Relaxed structures: TiW3

A uniaxial stress strained TiW3 along [010]. Positive strain is tensile. Indices refer to the conventional cell of the ordered crystal (C2/m). On the cubic axes of the simpler crystal in which Ti and W aren't told apart, [010] is of the type <110>. The atoms and the rest of the lattice relaxed, so that the only stress is the imposed one.

TiW3 (C2/m), -2% uniaxial strain along [010], relaxed in r2SCAN (VASP):
{"group": "C2/m", "cell": {"a": 9.598, "b": 4.379, "c": 6.386, "beta": 109.42}, "sites": [["Ti", "4i", 0.1298, 0.5, 0.9393], ["W", "4i", 0.1196, 0, 0.1878], ["W", "4i", 0.1228, 0, 0.6837], ["W", "4i", 0.1267, 0.5, 0.4406]]}

TiW3 (C2/m), -2% uniaxial strain along [010], relaxed in PBEsol (VASP):
{"group": "C2/m", "cell": {"a": 9.533, "b": 4.35, "c": 6.341, "beta": 109.52}, "sites": [["Ti", "4i", 0.1292, 0.5, 0.9392], ["W", "4i", 0.1207, 0, 0.1871], ["W", "4i", 0.123, 0, 0.6851], ["W", "4i", 0.1265, 0.5, 0.44]]}

TiW3 (C2/m), -1% uniaxial strain along [010], relaxed in r2SCAN (VASP):
{"group": "C2/m", "cell": {"a": 9.566, "b": 4.424, "c": 6.365, "beta": 109.47}, "sites": [["Ti", "4i", 0.1298, 0.5, 0.9393], ["W", "4i", 0.1197, 0, 0.1879], ["W", "4i", 0.1228, 0, 0.6836], ["W", "4i", 0.1267, 0.5, 0.4407]]}

TiW3 (C2/m), -1% uniaxial strain along [010], relaxed in PBEsol (VASP):
{"group": "C2/m", "cell": {"a": 9.5, "b": 4.394, "c": 6.319, "beta": 109.55}, "sites": [["Ti", "4i", 0.1291, 0.5, 0.9392], ["W", "4i", 0.1208, 0, 0.1873], ["W", "4i", 0.123, 0, 0.6851], ["W", "4i", 0.1265, 0.5, 0.44]]}

TiW3 (C2/m), +1% uniaxial strain along [010], relaxed in r2SCAN (VASP):
{"group": "C2/m", "cell": {"a": 9.498, "b": 4.513, "c": 6.328, "beta": 109.57}, "sites": [["Ti", "4i", 0.1296, 0.5, 0.9393], ["W", "4i", 0.1199, 0, 0.1881], ["W", "4i", 0.123, 0, 0.6838], ["W", "4i", 0.1266, 0.5, 0.4408]]}

TiW3 (C2/m), +1% uniaxial strain along [010], relaxed in PBEsol (VASP):
{"group": "C2/m", "cell": {"a": 9.433, "b": 4.483, "c": 6.284, "beta": 109.65}, "sites": [["Ti", "4i", 0.1289, 0.5, 0.9392], ["W", "4i", 0.1211, 0, 0.1876], ["W", "4i", 0.1232, 0, 0.6851], ["W", "4i", 0.1263, 0.5, 0.44]]}

TiW3 (C2/m), +2% uniaxial strain along [010], relaxed in r2SCAN (VASP):
{"group": "C2/m", "cell": {"a": 9.464, "b": 4.558, "c": 6.311, "beta": 109.6}, "sites": [["Ti", "4i", 0.1294, 0.5, 0.9393], ["W", "4i", 0.1201, 0, 0.1882], ["W", "4i", 0.123, 0, 0.6838], ["W", "4i", 0.1265, 0.5, 0.4407]]}

TiW3 (C2/m), +2% uniaxial strain along [010], relaxed in PBEsol (VASP):
{"group": "C2/m", "cell": {"a": 9.398, "b": 4.528, "c": 6.269, "beta": 109.68}, "sites": [["Ti", "4i", 0.1288, 0.5, 0.9391], ["W", "4i", 0.1212, 0, 0.1877], ["W", "4i", 0.1233, 0, 0.6852], ["W", "4i", 0.1262, 0.5, 0.4399]]}

TiW3 (C2/m), +2% uniaxial strain along [010], other dimensions held, relaxed in r2SCAN (VASP):
{"group": "C2/m", "cell": {"a": 9.532, "b": 4.558, "c": 6.346, "beta": 109.53}, "sites": [["Ti", "4i", 0.1297, 0.5, 0.9393], ["W", "4i", 0.1197, 0, 0.1884], ["W", "4i", 0.1229, 0, 0.6833], ["W", "4i", 0.1267, 0.5, 0.441]]}

TiW3 (C2/m), +2% uniaxial strain along [010], other dimensions held, relaxed in PBEsol (VASP):
{"group": "C2/m", "cell": {"a": 9.468, "b": 4.528, "c": 6.301, "beta": 109.6}, "sites": [["Ti", "4i", 0.1291, 0.5, 0.9392], ["W", "4i", 0.1208, 0, 0.1879], ["W", "4i", 0.1231, 0, 0.6847], ["W", "4i", 0.1264, 0.5, 0.4402]]}
